Relaxed structures: SrZn2Ge2

In SrZn2Ge2 at 0.5 GPa, every Sr atom was replaced by Na, Nd or Eu. Each began in the structure of SrZn2Ge2, and the atoms and the lattice relaxed at 0.5 GPa within its symmetry.

SrZn2Ge2 (I4/mmm), at 0.5 GPa, relaxed in PBE (VASP):
{"group": "I4/mmm", "cell": {"a": 4.421, "c": 10.667}, "sites": [["Ge", "4e", 0, 0, 0.3798], ["Sr", "2a", 0, 0, 0], ["Zn", "4d", 0, 0.5, 0.25]]}

SrZn2Ge2 (I4/mmm), at 0.5 GPa, relaxed in PBEsol (GPAW):
{"group": "I4/mmm", "cell": {"a": 4.338, "c": 10.489}, "sites": [["Ge", "4e", 0, 0, 0.3795], ["Sr", "2a", 0, 0, 0], ["Zn", "4d", 0, 0.5, 0.25]]}

NaZn2Ge2 (I4/mmm), at 0.5 GPa, relaxed in PBE (VASP):
{"group": "I4/mmm", "cell": {"a": 4.242, "c": 10.86}, "sites": [["Ge", "4e", 0, 0, 0.3857], ["Na", "2a", 0, 0, 0], ["Zn", "4d", 0, 0.5, 0.25]]}

NaZn2Ge2 (I4/mmm), at 0.5 GPa, relaxed in PBEsol (GPAW):
{"group": "I4/mmm", "cell": {"a": 4.164, "c": 10.694}, "sites": [["Ge", "4e", 0, 0, 0.3853], ["Na", "2a", 0, 0, 0], ["Zn", "4d", 0, 0.5, 0.25]]}

NdZn2Ge2 (I4/mmm), at 0.5 GPa, spin-polarized, relaxed in PBE (VASP):
{"group": "I4/mmm", "cell": {"a": 4.166, "c": 11.303}, "sites": [["Ge", "4e", 0, 0, 0.3858], ["Nd", "2a", 0, 0, 0], ["Zn", "4d", 0, 0.5, 0.25]]}

EuZn2Ge2 (I4/mmm), at 0.5 GPa, spin-polarized, relaxed in PBE (VASP):
{"group": "I4/mmm", "cell": {"a": 4.267, "c": 10.918}, "sites": [["Eu", "2a", 0, 0, 0], ["Ge", "4e", 0, 0, 0.3834], ["Zn", "4d", 0, 0.5, 0.25]]}
